Computed properties of NiWNb2Mo4 (P4/nmm)

This crystal was derived from TiTaMo2 (Fm-3m; itself made from TiWMo2 by substitution) by replacing Ta by Nb, then replacing Ti by Ni, then making a 2 + 2 superlattice of Ni and W (001) planes.

How was it computed?
PBE: plane-wave DFT, gave the structure
PET-OMat-S: machine-learned potential, relaxed for itself

Computing times, on virtual CPUs of a shared Intel Xeon (Granite Rapids) server
Method | k-points | One run
PBE | 7×7×2 | 2.4 min on 1 CPU
PET-OMat-S | n/a | under 1 s on 1 CPU
One run is the wall time to compute the 16-atom cell from scratch, at fixed geometry with those k-points, plus any analysis of its bands, orbitals and charges, which differs between methods.

The density of states is a broadened average over interpolated bands, and can be 20% or more from the value at the Fermi level itself. The properties listed below are for a state with no moment on Ni.

Where are the atoms?
The crystal is tetragonal (P4/nmm). Its primitive cell in POSCAR format:
NiWNb2Mo4
1.0
4.4904 0 0
0 4.4904 0
0 0 12.5704
W Ni Mo Nb
2 2 8 4
Direct
0.5 0.5 0.9978
0 0 0.2522
0.5 0.5 0.4954
0 0 0.7546
0.5 0 0.125
0.5 0 0.625
0 0.5 0.3785
0 0.5 0.8715
0 0.5 0.125
0 0.5 0.625
0.5 0 0.3785
0.5 0 0.8715
0 0 0.9972
0 0 0.5036
0.5 0.5 0.2528
0.5 0.5 0.7464

What does the calculation predict?
Property | PBE | PET-OMat-S
Formation energy (eV/atom) | 0.078 | 0.081
Volume per atom (Å³) | 15.84 | 15.86
Bulk modulus (GPa) | 227 | 214
Density of states within 0.4 eV of E_F (states/eV per atom) | 1.02 | n/a
Shear modulus (GPa) | 85 | 75

It has no band gap in PBE.

What is known of its stability?
At 0 K, PBE finds no imaginary vibration at the zone centre. In PBE it is unstable against its elements.